Relaxed structures: BaAs2F8

In BaAs2F8, every F atom was replaced by H or Cl. Each began in the structure of BaAs2F8, and the atoms and the lattice relaxed within its symmetry.

BaAs2F8 (C2/m), unstable to distortion according to a learned potential, relaxed in rev-vdW-DF2 (Quantum ESPRESSO):
{"group": "C2/m", "cell": {"a": 9.545, "b": 5.107, "c": 6.909, "beta": 96.9}, "sites": [["As", "4i", 0.1648, 0.5, 0.6387], ["Ba", "2a", 0, 0, 0], ["F", "4i", 0.0026, 0.5, 0.792], ["F", "4i", 0.1378, 0, 0.4177], ["F", "8j", 0.2282, 0.2464, 0.8118]]}

BaAs2F8 (C2/m), unstable to distortion according to a learned potential, relaxed in HSE06+D3 (VASP):
{"group": "C2/m", "cell": {"a": 9.496, "b": 5.133, "c": 7.058, "beta": 96.88}, "sites": [["As", "4i", 0.1625, 0.5, 0.6516], ["Ba", "2a", 0, 0, 0], ["F", "4i", 0.003, 0.5, 0.7972], ["F", "4i", 0.1434, 0, 0.3928], ["F", "8j", 0.2204, 0.2485, 0.8143]]}

BaAs2F8 (C2/m), unstable to distortion according to a learned potential, relaxed in vdW-DF-cx (SIESTA):
{"group": "C2/m", "cell": {"a": 9.608, "b": 5.107, "c": 6.82, "beta": 97.42}, "sites": [["As", "4i", 0.1668, 0.5, 0.6327], ["Ba", "2a", 0, 0, 0], ["F", "4i", 0.006, 0.5, 0.7913], ["F", "4i", 0.1346, 0, 0.4233], ["F", "8j", 0.2328, 0.2451, 0.8104]]}

BaAs2H8 (C2/m), relaxed in rev-vdW-DF2 (Quantum ESPRESSO):
{"group": "C2/m", "cell": {"a": 11.934, "b": 4.343, "c": 7.1, "beta": 112.58}, "sites": [["As", "4i", 0.1851, 0.5, 0.6694], ["Ba", "2a", 0, 0, 0], ["H", "4i", 0.0649, 0.5, 0.8618], ["H", "4i", 0.1957, 0, 0.391], ["H", "8j", 0.2478, 0.245, 0.8289]]}

BaAs2H8 (C2/m), relaxed in HSE06+D3 (VASP) (doubtful: it relaxed to a cell whose proportions differ from the given one's by over 8%):
{"group": "C2/m", "cell": {"a": 12.312, "b": 4.314, "c": 7.462, "beta": 113.53}, "sites": [["As", "4i", 0.1888, 0.5, 0.6804], ["Ba", "2a", 0, 0, 0], ["H", "4i", 0.0727, 0.5, 0.8873], ["H", "4i", 0.2028, 0, 0.3812], ["H", "8j", 0.2486, 0.2466, 0.8297]]}

BaAs2H8 (C2/m), relaxed in vdW-DF-cx (SIESTA):
{"group": "C2/m", "cell": {"a": 12.237, "b": 4.343, "c": 7.041, "beta": 114.79}, "sites": [["As", "4i", 0.1886, 0.5, 0.6739], ["Ba", "2a", 0, 0, 0], ["H", "4i", 0.0796, 0.5, 0.8925], ["H", "4i", 0.1998, 0, 0.3959], ["H", "8j", 0.2437, 0.2569, 0.1622]]}

BaAs2Cl8 (C2/m), unstable to distortion according to a learned potential, relaxed in rev-vdW-DF2 (Quantum ESPRESSO):
{"group": "C2/m", "cell": {"a": 12.105, "b": 6.716, "c": 7.475, "beta": 91.1}, "sites": [["As", "4i", 0.1598, 0.5, 0.6291], ["Ba", "2a", 0, 0, 0], ["Cl", "4i", 0.0276, 0.5, 0.2552], ["Cl", "4i", 0.1279, 0, 0.3919], ["Cl", "8j", 0.1942, 0.2368, 0.8115]]}

BaAs2Cl8 (C2/m), unstable to distortion according to a learned potential, relaxed in HSE06+D3 (VASP):
{"group": "C2/m", "cell": {"a": 12.904, "b": 6.864, "c": 7.418, "beta": 90.52}, "sites": [["As", "4i", 0.1548, 0.5, 0.647], ["Ba", "2a", 0, 0, 0], ["Cl", "4i", 0.0162, 0.5, 0.2648], ["Cl", "4i", 0.1364, 0, 0.3509], ["Cl", "8j", 0.1821, 0.2433, 0.8212]]}

BaAs2Cl8 (C2/m), unstable to distortion according to a learned potential, relaxed in vdW-DF-cx (SIESTA):
{"group": "C2/m", "cell": {"a": 11.989, "b": 6.687, "c": 7.471, "beta": 91.28}, "sites": [["As", "4i", 0.1611, 0.5, 0.6197], ["Ba", "2a", 0, 0, 0], ["Cl", "4i", 0.0299, 0.5, 0.2546], ["Cl", "4i", 0.1252, 0, 0.4028], ["Cl", "8j", 0.1984, 0.2356, 0.81]]}
